Relaxed structures from a DFT study of B on C's site in SiC (F-43m)

They can include metastable forms and reference structures, such as a clean host or a free molecule. Learned potentials proposed many of the starting structures, and made any amorphous part.

A periodic cell (1 B, 35 C and 36 Si atoms, net moment 1 μB), relaxed in HSE06:
72
Lattice="0 -4.3567 8.7134 8.7134 0 4.3567 -4.3567 8.7134 0" pbc="T T T"
B 1.123 1.134 1.12
C -1.123 3.301 1.088
Si 2.199 -0.071 2.196
Si -0.061 2.209 2.199
Si -2.193 4.373 2.183
Si 0.014 6.518 2.18
C 1.085 -1.118 3.294
C -1.12 1.095 3.293
C 3.274 1.087 3.271
C 1.089 3.288 3.277
C -1.09 5.447 3.273
C 3.269 5.447 3.268
C 1.095 7.623 3.268
Si 2.172 2.178 4.345
Si 4.32 8.665 4.327
Si -0.005 0.002 4.353
Si 4.361 -0.004 4.358
Si 6.529 2.189 4.361
Si -0.004 4.361 4.363
Si 4.355 4.356 4.357
Si -2.178 6.525 4.372
Si 2.176 6.527 4.353
C 3.271 -1.088 5.444
C 1.086 1.097 5.432
C 5.444 1.093 5.445
C -1.092 3.269 5.447
C 3.266 3.266 5.439
C 1.099 5.449 5.441
C 5.434 5.453 5.447
C -3.268 5.438 5.456
C 3.258 7.62 5.457
Si 0.005 -2.17 6.532
Si 2.179 0.016 6.518
Si 6.529 0.009 6.543
Si -0.001 2.178 6.531
Si 4.355 2.184 6.533
Si -2.171 4.36 6.538
Si 2.179 4.353 6.533
Si 0.013 6.536 6.526
Si 4.353 6.53 6.545
C 1.09 -1.058 7.592
C 5.445 -1.087 7.623
C -1.091 1.086 7.617
C 3.269 1.094 7.619
C -3.259 3.26 7.625
C 1.09 3.263 7.621
C 5.439 3.273 7.627
C -1.06 5.448 7.599
C 3.26 5.441 7.626
Si 6.533 -2.177 8.712
Si 2.205 -2.148 8.657
Si 0 0 8.71
Si 4.362 0.009 8.708
Si -2.171 2.167 8.717
Si 2.179 2.176 8.71
Si 6.522 2.184 8.725
Si 0.001 4.353 8.71
Si 4.354 4.359 8.717
C 5.446 -3.269 9.801
C 3.288 -1.071 9.8
C 7.618 -1.09 9.8
C 1.098 1.08 9.799
C 5.439 1.095 9.812
C -1.061 3.234 9.801
C 3.266 3.268 9.805
Si 4.353 -2.182 10.885
Si 2.179 -0.007 10.885
Si 6.532 -0.002 10.891
Si 4.35 2.172 10.89
Si 2.176 4.355 10.889
C 7.623 -3.255 11.982
C 5.439 -1.09 11.978

A periodic cell (1 B, 35 C and 36 Si atoms, charge +3), relaxed in HSE06:
72
Lattice="0 -4.3567 8.7134 8.7134 0 4.3567 -4.3567 8.7134 0" pbc="T T T"
B 1.134 1.16 1.069
C -1.094 3.263 1.082
Si -2.197 4.359 2.195
Si 0.014 6.516 2.191
Si 2.275 -0.068 2.301
Si -0.121 2.181 2.283
C 1.08 -1.082 3.28
C -1.137 1.077 3.316
C 3.287 1.115 3.288
C 1.1 3.262 3.267
C -1.091 5.449 3.264
C 3.265 5.445 3.267
C 1.09 7.634 3.261
Si 2.166 6.511 4.331
Si -0.007 -0.001 4.386
Si 4.382 -0.009 4.375
Si 2.188 2.18 4.382
Si 6.515 2.18 4.355
Si 4.353 4.347 4.356
Si -0.012 4.352 4.367
Si -2.163 6.517 4.381
C 3.273 -1.079 5.437
C 1.081 1.103 5.445
C -1.094 3.268 5.447
C -3.27 5.449 5.446
C 1.112 5.448 5.428
C 5.442 5.445 5.444
C 5.448 1.099 5.451
C 3.27 3.275 5.452
C 3.261 7.63 5.456
Si 0.002 -2.175 6.523
Si 2.194 0.015 6.523
Si 6.515 -0.001 6.545
Si 0 2.178 6.545
Si 4.356 2.184 6.538
Si -2.167 4.36 6.522
Si 2.188 4.357 6.537
Si 0.035 6.537 6.507
Si 4.361 6.524 6.538
C 1.086 -1.07 7.599
C 5.447 -1.085 7.62
C -1.09 1.094 7.633
C 3.271 1.096 7.621
C -3.26 3.291 7.637
C 1.093 3.274 7.622
C 5.444 3.268 7.632
C -1.035 5.447 7.567
C 3.269 5.455 7.624
Si 2.279 -2.158 8.601
Si 6.54 -2.174 8.711
Si 0.008 -0.008 8.716
Si 4.366 0.01 8.697
Si -2.182 2.163 8.725
Si 2.179 2.177 8.703
Si 6.503 2.181 8.743
Si 0.017 4.36 8.7
Si 4.351 4.36 8.71
C 5.443 -3.255 9.793
C 3.288 -1.073 9.803
C 7.619 -1.084 9.809
C 1.088 1.094 9.796
C 5.436 1.093 9.832
C -1.091 3.286 9.79
C 3.265 3.274 9.801
Si 4.372 -2.173 10.889
Si 2.169 -0.016 10.873
Si 6.535 -0.004 10.905
Si 4.325 2.159 10.873
Si 2.158 4.348 10.862
C 7.6 -3.243 11.96
C 5.443 -1.084 11.985
Si 4.229 4.291 12.974

A periodic cell (1 B, 35 C and 36 Si atoms, charge +2, net moment 3 μB), relaxed in HSE06:
72
Lattice="0 -4.3567 8.7134 8.7134 0 4.3567 -4.3567 8.7134 0" pbc="T T T"
B 1.089 1.058 1.09
C -1.1 3.282 1.082
Si -2.201 4.374 2.191
Si 0.014 6.515 2.186
Si 2.27 -0.077 2.272
Si -0.09 2.272 2.27
C 1.083 -1.098 3.284
C -1.097 1.089 3.281
C 3.289 1.098 3.287
C 1.099 3.284 3.282
C -1.091 5.446 3.27
C 3.267 5.441 3.266
C 1.089 7.623 3.264
Si 2.165 6.514 4.343
Si 0.002 0.004 4.372
Si 4.38 -0.006 4.372
Si 2.186 2.181 4.369
Si 6.525 2.179 4.354
Si 4.356 4.349 4.354
Si -0.011 4.367 4.377
Si -2.17 6.52 4.378
C 3.27 -1.086 5.446
C 1.085 1.101 5.445
C 3.269 3.269 5.447
C -3.272 5.444 5.45
C 1.096 5.445 5.448
C 5.437 5.448 5.442
C 3.255 7.615 5.448
C 5.452 1.095 5.452
C -1.092 3.272 5.451
Si -0.004 -2.177 6.523
Si 4.378 -2.166 6.524
Si 2.191 0.022 6.518
Si 6.531 0.004 6.534
Si -0.002 2.183 6.542
Si 4.358 2.185 6.535
Si -2.184 4.355 6.529
Si 2.185 4.355 6.539
Si 4.356 6.528 6.536
C 1.079 -1.073 7.612
C 5.451 -1.084 7.621
C -1.091 1.094 7.627
C 3.27 1.091 7.622
C -3.268 3.256 7.61
C 1.089 3.272 7.624
C 5.445 3.271 7.628
C -1.079 5.443 7.612
C 3.267 5.45 7.624
Si 2.266 -2.086 8.62
Si 6.541 -2.173 8.711
Si -0.001 0.013 8.714
Si 4.372 0.015 8.698
Si -2.184 2.168 8.716
Si 2.178 2.179 8.706
Si 6.517 2.194 8.733
Si 0.01 4.356 8.712
Si 4.35 4.36 8.713
C 5.444 -3.261 9.792
C 3.281 -1.076 9.811
C 7.624 -1.083 9.802
C 1.094 1.087 9.799
C 5.448 1.087 9.81
C -1.076 3.257 9.794
C 3.264 3.267 9.799
Si 4.371 -2.18 10.892
Si 2.177 0.002 10.887
Si 6.539 -0.002 10.898
Si 4.34 2.159 10.871
Si 2.161 4.348 10.869
C 7.603 -3.258 11.958
C 5.447 -1.09 11.98
Si 4.262 4.276 12.973

A periodic cell (36 C and 36 Si atoms), relaxed in DD-RSH-CAM:
72
Lattice="0 -4.3567 8.7134 8.7134 0 4.3567 -4.3567 8.7134 0" pbc="T T T"
Si 0 0 0
C 1.089 1.089 1.089
C -1.089 3.268 1.089
Si 2.178 0 2.178
Si 0 2.178 2.178
Si -2.178 4.357 2.178
Si 2.178 4.357 2.178
Si 0 6.535 2.178
C 1.089 -1.089 3.268
C -1.089 1.089 3.268
C 3.267 1.089 3.268
C 1.089 3.267 3.268
C -1.089 5.446 3.268
C 3.268 5.446 3.268
C 1.089 7.624 3.268
Si 0 0 4.357
Si 4.357 0 4.357
Si -2.178 2.178 4.357
Si 2.178 2.178 4.357
Si 6.535 2.178 4.357
Si 0 4.357 4.357
Si 4.357 4.357 4.357
Si -2.178 6.535 4.357
Si 2.178 6.535 4.357
C 3.267 -1.089 5.446
C 1.089 1.089 5.446
C 5.446 1.089 5.446
C -1.089 3.267 5.446
C 3.268 3.267 5.446
C -3.268 5.446 5.446
C 1.089 5.446 5.446
C 5.446 5.446 5.446
C 3.268 7.624 5.446
Si 0 -2.178 6.535
Si 4.357 -2.178 6.535
Si 2.178 0 6.535
Si 6.535 0 6.535
Si 0 2.178 6.535
Si 4.357 2.178 6.535
Si -2.178 4.357 6.535
Si 2.178 4.357 6.535
Si 4.357 6.535 6.535
C 1.089 -1.089 7.624
C 5.446 -1.089 7.624
C -1.089 1.089 7.624
C 3.267 1.089 7.624
C -3.268 3.267 7.624
C 1.089 3.268 7.624
C 5.446 3.267 7.624
C -1.089 5.446 7.624
C 3.268 5.446 7.624
Si 2.178 -2.178 8.713
Si 6.535 -2.178 8.713
Si 0 0 8.713
Si 4.357 0 8.713
Si -2.178 2.178 8.713
Si 2.178 2.178 8.713
Si 0 4.357 8.713
Si 4.357 4.357 8.713
C 5.446 -3.268 9.803
C 3.267 -1.089 9.803
C 7.624 -1.089 9.803
C 1.089 1.089 9.803
C 5.446 1.089 9.803
C -1.089 3.267 9.803
C 3.267 3.268 9.803
Si 4.357 -2.178 10.892
Si 6.535 0 10.892
Si 4.357 2.178 10.892
Si 2.178 4.357 10.892
C 7.624 -3.268 11.981
C 5.446 -1.089 11.981

A periodic cell (1 B, 35 C and 36 Si atoms, charge +2, net moment 1 μB), relaxed in DD-RSH-CAM:
72
Lattice="0 -4.3567 8.7134 8.7134 0 4.3567 -4.3567 8.7134 0" pbc="T T T"
B 1.101 1.181 1.096
C -1.114 3.293 1.094
Si -2.202 4.372 2.191
Si 0.012 6.516 2.187
Si 2.251 -0.085 2.257
Si -0.098 2.207 2.261
C 1.075 -1.088 3.281
C -1.136 1.096 3.311
C 3.268 1.11 3.271
C 1.089 3.29 3.286
C -1.097 5.457 3.271
C 3.265 5.45 3.271
C 1.087 7.634 3.268
Si 2.164 6.517 4.343
Si -0.012 0.009 4.373
Si 4.368 -0.004 4.371
Si 2.173 2.186 4.367
Si 6.523 2.19 4.365
Si -0.014 4.366 4.371
Si 4.351 4.351 4.358
Si -2.175 6.524 4.38
C 3.267 -1.077 5.442
C 1.08 1.106 5.441
C 5.442 1.104 5.449
C 3.264 3.275 5.448
C 1.103 5.455 5.441
C 5.433 5.455 5.445
C -1.095 3.275 5.452
C -3.273 5.45 5.454
C 3.256 7.629 5.458
Si 0.004 -2.168 6.532
Si 2.185 0.023 6.523
Si 6.519 0.009 6.547
Si -0.003 2.182 6.542
Si 4.352 2.19 6.538
Si -2.171 4.363 6.532
Si 2.18 4.357 6.538
Si 0.023 6.543 6.519
Si 4.35 6.525 6.54
C 1.09 -1.062 7.603
C 5.445 -1.08 7.624
C -1.089 1.092 7.63
C 3.269 1.101 7.623
C -3.261 3.273 7.627
C 1.09 3.273 7.626
C 5.437 3.277 7.633
C -1.046 5.453 7.586
C 3.262 5.453 7.629
Si 2.261 -2.147 8.629
Si 6.537 -2.171 8.714
Si 0.003 -0.004 8.72
Si 4.365 0.017 8.704
Si -2.18 2.162 8.719
Si 2.177 2.179 8.71
Si 6.507 2.189 8.739
Si 0.012 4.358 8.707
Si 4.349 4.362 8.716
C 5.446 -3.255 9.802
C 3.292 -1.064 9.806
C 7.621 -1.083 9.807
C 1.092 1.091 9.802
C 5.439 1.097 9.825
C -1.08 3.266 9.795
C 3.264 3.276 9.808
Si 4.365 -2.171 10.889
Si 2.171 -0.011 10.884
Si 6.535 0 10.9
Si 4.335 2.162 10.88
Si 2.164 4.35 10.879
C 7.618 -3.243 11.981
C 5.443 -1.083 11.984
Si 4.27 4.278 12.998

A periodic cell (1 B, 35 C and 36 Si atoms, charge +1, net moment 2 μB), relaxed in DD-RSH-CAM:
72
Lattice="0 -4.3567 8.7134 8.7134 0 4.3567 -4.3567 8.7134 0" pbc="T T T"
B 1.094 1.146 1.086
C -1.109 3.282 1.092
Si -2.195 4.369 2.187
Si 0.012 6.518 2.182
Si 2.252 -0.061 2.252
Si -0.083 2.2 2.255
C 1.082 -1.091 3.279
C -1.129 1.089 3.309
C 3.283 1.101 3.28
C 1.09 3.281 3.284
C 3.265 5.442 3.265
C -1.093 5.45 3.27
C 1.09 7.625 3.264
Si 2.17 6.518 4.343
Si -0.006 0.007 4.37
Si 4.375 -0.003 4.369
Si 2.18 2.185 4.363
Si 6.529 2.185 4.36
Si -0.008 4.362 4.368
Si 4.355 4.354 4.355
Si -2.172 6.527 4.375
C 3.273 -1.084 5.441
C 1.087 1.1 5.441
C 3.27 3.27 5.447
C 1.103 5.448 5.438
C 5.436 5.451 5.444
C 3.255 7.619 5.45
C 5.451 1.095 5.45
C -1.093 3.269 5.45
C -3.271 5.445 5.451
Si 0.002 -2.172 6.531
Si 2.187 0.016 6.523
Si 6.53 0.006 6.544
Si -0.001 2.18 6.54
Si 4.359 2.185 6.536
Si -2.173 4.359 6.532
Si 2.183 4.357 6.535
Si 0.024 6.539 6.518
Si 4.355 6.533 6.536
C 1.092 -1.074 7.603
C 5.449 -1.086 7.62
C -1.088 1.088 7.629
C 3.272 1.093 7.62
C -3.266 3.263 7.618
C 1.092 3.267 7.622
C 5.441 3.272 7.631
C -1.048 5.445 7.583
C 3.267 5.45 7.625
Si 2.258 -2.155 8.636
Si 6.538 -2.172 8.712
Si 0.004 -0.007 8.717
Si 4.368 0.011 8.704
Si -2.181 2.169 8.716
Si 2.178 2.175 8.707
Si 6.514 2.185 8.736
Si 0.009 4.357 8.703
Si 4.352 4.361 8.715
C 5.443 -3.263 9.794
C 3.291 -1.075 9.8
C 7.623 -1.087 9.805
C 1.093 1.082 9.799
C 5.44 1.09 9.817
C -1.079 3.26 9.795
C 3.263 3.267 9.801
Si 4.366 -2.173 10.887
Si 2.175 -0.013 10.883
Si 6.536 0 10.898
Si 4.341 2.164 10.879
Si 2.164 4.351 10.873
C 7.607 -3.256 11.966
C 5.446 -1.089 11.982
Si 4.28 4.297 13.001

A periodic cell (1 B, 35 C and 36 Si atoms, charge -1), relaxed in DD-RSH-CAM:
72
Lattice="0 -4.3567 8.7134 8.7134 0 4.3567 -4.3567 8.7134 0" pbc="T T T"
B 1.089 1.09 1.09
C -1.111 3.293 1.092
Si 2.194 -0.014 2.193
Si -0.011 2.196 2.192
Si -2.186 4.37 2.178
Si 0.007 6.525 2.176
C 1.092 -1.11 3.292
C -1.107 1.096 3.289
C 3.292 1.087 3.289
C 1.088 3.292 3.287
C -1.09 5.446 3.273
C 3.266 5.446 3.266
C 1.089 7.619 3.266
Si 2.182 2.185 4.347
Si 0 0.004 4.352
Si 4.369 0.003 4.364
Si -2.182 2.18 4.364
Si 6.542 2.183 4.357
Si 0.001 4.362 4.365
Si 4.358 4.363 4.356
Si -2.179 6.53 4.369
Si 2.175 6.528 4.358
C 3.273 -1.088 5.447
C 1.092 1.099 5.436
C -1.091 3.27 5.447
C 3.271 3.271 5.447
C 1.089 5.446 5.446
C 5.437 5.457 5.449
C 3.245 7.605 5.443
C 5.457 1.092 5.453
C -3.269 5.439 5.457
Si -0.002 -2.177 6.541
Si 2.178 0.01 6.524
Si 6.546 0.003 6.539
Si -0.001 2.18 6.531
Si 4.363 2.182 6.535
Si -2.18 4.354 6.546
Si 2.178 4.359 6.535
Si 0.008 6.534 6.532
Si 4.352 6.547 6.538
C 1.092 -1.066 7.6
C 5.448 -1.087 7.622
C -1.09 1.091 7.621
C 3.271 1.092 7.619
C -3.274 3.245 7.605
C 1.089 3.265 7.622
C 5.443 3.274 7.628
C -1.072 5.449 7.602
C 3.265 5.446 7.627
Si 2.191 -2.162 8.699
Si 6.531 -2.176 8.714
Si 0 -0.003 8.711
Si 4.366 0.006 8.712
Si -2.18 2.185 8.713
Si 2.178 2.175 8.711
Si -0.011 4.356 8.709
Si 4.355 4.359 8.719
C 5.435 -3.269 9.794
C 3.291 -1.068 9.797
C 7.622 -1.089 9.801
C 1.097 1.079 9.801
C 5.444 1.092 9.8
C -1.068 3.243 9.805
C 3.262 3.265 9.8
Si 4.352 -2.176 10.89
Si 2.183 -0.008 10.89
Si 6.534 0.004 10.89
Si 4.356 2.172 10.888
Si 2.167 4.359 10.884
C 7.6 -3.27 11.958
C 5.446 -1.086 11.981
Si 4.342 4.345 13.057

A periodic cell (1 B, 35 C and 36 Si atoms, net moment 1 μB), relaxed in DD-RSH-CAM:
72
Lattice="0 -4.3567 8.7134 8.7134 0 4.3567 -4.3567 8.7134 0" pbc="T T T"
B 1.123 1.133 1.12
C -1.123 3.302 1.089
Si 2.2 -0.072 2.197
Si -0.062 2.21 2.2
Si -2.194 4.373 2.183
Si 0.014 6.518 2.179
C 1.086 -1.119 3.294
C -1.121 1.095 3.293
C 3.276 1.087 3.272
C 1.09 3.288 3.278
C -1.09 5.447 3.273
C 3.269 5.447 3.268
C 1.095 7.622 3.268
Si 2.172 2.178 4.345
Si 4.318 8.664 4.326
Si -0.005 0.002 4.353
Si 4.361 -0.004 4.359
Si 6.529 2.189 4.362
Si -0.004 4.361 4.363
Si 4.355 4.356 4.357
Si -2.178 6.524 4.372
Si 2.176 6.526 4.352
C 3.271 -1.088 5.445
C 1.086 1.098 5.432
C 5.444 1.093 5.446
C -1.092 3.269 5.447
C 3.266 3.266 5.44
C 1.099 5.449 5.441
C 5.434 5.453 5.447
C -3.268 5.438 5.456
C 3.258 7.62 5.457
Si 0.005 -2.17 6.531
Si 2.179 0.016 6.518
Si 6.529 0.009 6.543
Si -0.001 2.178 6.531
Si 4.355 2.184 6.533
Si -2.171 4.36 6.538
Si 2.178 4.353 6.533
Si 0.013 6.536 6.526
Si 4.353 6.53 6.545
C 1.09 -1.058 7.591
C 5.445 -1.087 7.623
C -1.091 1.086 7.617
C 3.269 1.094 7.618
C -3.259 3.26 7.625
C 1.09 3.263 7.621
C 5.439 3.273 7.627
C -1.06 5.448 7.599
C 3.26 5.441 7.626
Si 6.533 -2.177 8.712
Si 2.206 -2.147 8.656
Si 0 0 8.71
Si 4.362 0.01 8.708
Si -2.172 2.167 8.718
Si 2.179 2.176 8.71
Si 6.522 2.184 8.725
Si 0.001 4.352 8.71
Si 4.354 4.359 8.717
C 5.445 -3.269 9.8
C 3.289 -1.07 9.801
C 7.618 -1.09 9.8
C 1.098 1.08 9.799
C 5.439 1.095 9.812
C -1.06 3.233 9.801
C 3.266 3.267 9.805
Si 4.353 -2.182 10.885
Si 2.179 -0.007 10.884
Si 6.532 -0.002 10.891
Si 4.35 2.172 10.889
Si 2.175 4.354 10.888
C 7.622 -3.255 11.981
C 5.439 -1.09 11.978

A periodic cell (1 B, 35 C and 36 Si atoms, charge +3), relaxed in DD-RSH-CAM:
72
Lattice="0 -4.3567 8.7134 8.7134 0 4.3567 -4.3567 8.7134 0" pbc="T T T"
B 1.135 1.164 1.067
C -1.095 3.264 1.082
Si -2.198 4.36 2.195
Si 0.015 6.515 2.191
Si 2.277 -0.072 2.303
Si -0.123 2.183 2.285
C 1.079 -1.082 3.28
C -1.138 1.077 3.317
C 3.287 1.116 3.288
C 1.102 3.264 3.268
C -1.092 5.449 3.264
C 3.265 5.446 3.267
C 1.09 7.633 3.261
Si 2.165 6.51 4.331
Si -0.007 -0.001 4.387
Si 4.383 -0.009 4.376
Si 2.189 2.18 4.382
Si 6.515 2.181 4.355
Si 4.353 4.347 4.356
Si -0.012 4.352 4.368
Si -2.163 6.517 4.383
C 3.273 -1.079 5.437
C 1.081 1.103 5.444
C -1.094 3.268 5.447
C -3.271 5.449 5.447
C 1.112 5.449 5.429
C 5.441 5.445 5.444
C 5.449 1.099 5.452
C 3.271 3.275 5.452
C 3.26 7.629 5.458
Si 0.002 -2.175 6.523
Si 2.194 0.016 6.522
Si 6.515 -0.001 6.546
Si 0 2.178 6.545
Si 4.356 2.185 6.538
Si -2.167 4.36 6.522
Si 2.188 4.357 6.537
Si 0.036 6.537 6.507
Si 4.36 6.523 6.538
C 1.085 -1.068 7.598
C 5.447 -1.085 7.62
C -1.09 1.094 7.632
C 3.271 1.095 7.621
C -3.259 3.29 7.637
C 1.093 3.274 7.621
C 5.444 3.268 7.632
C -1.034 5.447 7.565
C 3.269 5.455 7.625
Si 2.282 -2.156 8.599
Si 6.54 -2.174 8.711
Si 0.008 -0.008 8.716
Si 4.366 0.011 8.697
Si -2.182 2.162 8.725
Si 2.179 2.177 8.702
Si 6.503 2.181 8.744
Si 0.017 4.36 8.7
Si 4.351 4.36 8.711
C 5.443 -3.255 9.793
C 3.29 -1.071 9.804
C 7.619 -1.084 9.809
C 1.088 1.093 9.795
C 5.436 1.093 9.832
C -1.091 3.285 9.789
C 3.264 3.274 9.801
Si 4.372 -2.173 10.889
Si 2.169 -0.016 10.872
Si 6.534 -0.005 10.906
Si 4.324 2.158 10.872
Si 2.158 4.348 10.861
C 7.6 -3.243 11.961
C 5.443 -1.085 11.985
Si 4.226 4.286 12.972

A periodic cell (1 B, 35 C and 36 Si atoms, charge +2, net moment 3 μB), relaxed in DD-RSH-CAM:
72
Lattice="0 -4.3567 8.7134 8.7134 0 4.3567 -4.3567 8.7134 0" pbc="T T T"
B 1.089 1.06 1.09
C -1.1 3.283 1.082
Si -2.201 4.375 2.191
Si 0.014 6.515 2.186
Si 2.271 -0.079 2.273
Si -0.091 2.273 2.271
C 1.082 -1.099 3.285
C -1.098 1.089 3.282
C 3.289 1.098 3.287
C 1.1 3.286 3.283
C -1.091 5.446 3.27
C 3.267 5.441 3.266
C 1.089 7.623 3.264
Si 2.164 6.514 4.343
Si 0.002 0.004 4.372
Si 4.38 -0.006 4.372
Si 2.187 2.181 4.368
Si 6.525 2.179 4.355
Si 4.356 4.35 4.354
Si -0.01 4.367 4.377
Si -2.17 6.519 4.379
C 3.27 -1.086 5.446
C 1.085 1.102 5.444
C 3.269 3.269 5.447
C 1.097 5.445 5.448
C 5.436 5.449 5.442
C 3.254 7.615 5.448
C 5.452 1.095 5.452
C -1.092 3.272 5.451
C -3.272 5.444 5.45
Si -0.004 -2.177 6.523
Si 4.378 -2.166 6.524
Si 2.191 0.023 6.518
Si 6.532 0.004 6.535
Si -0.002 2.183 6.542
Si 4.359 2.185 6.535
Si -2.184 4.354 6.529
Si 2.185 4.355 6.539
Si 4.356 6.528 6.536
C 1.079 -1.072 7.611
C 5.451 -1.084 7.621
C -1.091 1.094 7.627
C 3.27 1.091 7.622
C -3.268 3.255 7.61
C 1.09 3.271 7.623
C 5.445 3.271 7.628
C -1.079 5.442 7.611
C 3.267 5.45 7.624
Si 2.267 -2.085 8.619
Si 6.541 -2.173 8.711
Si -0.001 0.013 8.713
Si 4.373 0.015 8.698
Si -2.184 2.168 8.716
Si 2.178 2.179 8.706
Si 6.517 2.194 8.733
Si 0.01 4.356 8.712
Si 4.35 4.36 8.713
C 5.444 -3.262 9.792
C 3.282 -1.075 9.811
C 7.624 -1.083 9.802
C 1.094 1.087 9.799
C 5.448 1.087 9.81
C -1.076 3.256 9.794
C 3.264 3.267 9.799
Si 4.371 -2.18 10.892
Si 2.177 0.002 10.886
Si 6.538 -0.002 10.898
Si 4.339 2.159 10.871
Si 2.161 4.348 10.869
C 7.603 -3.258 11.958
C 5.447 -1.09 11.981
Si 4.261 4.274 12.972
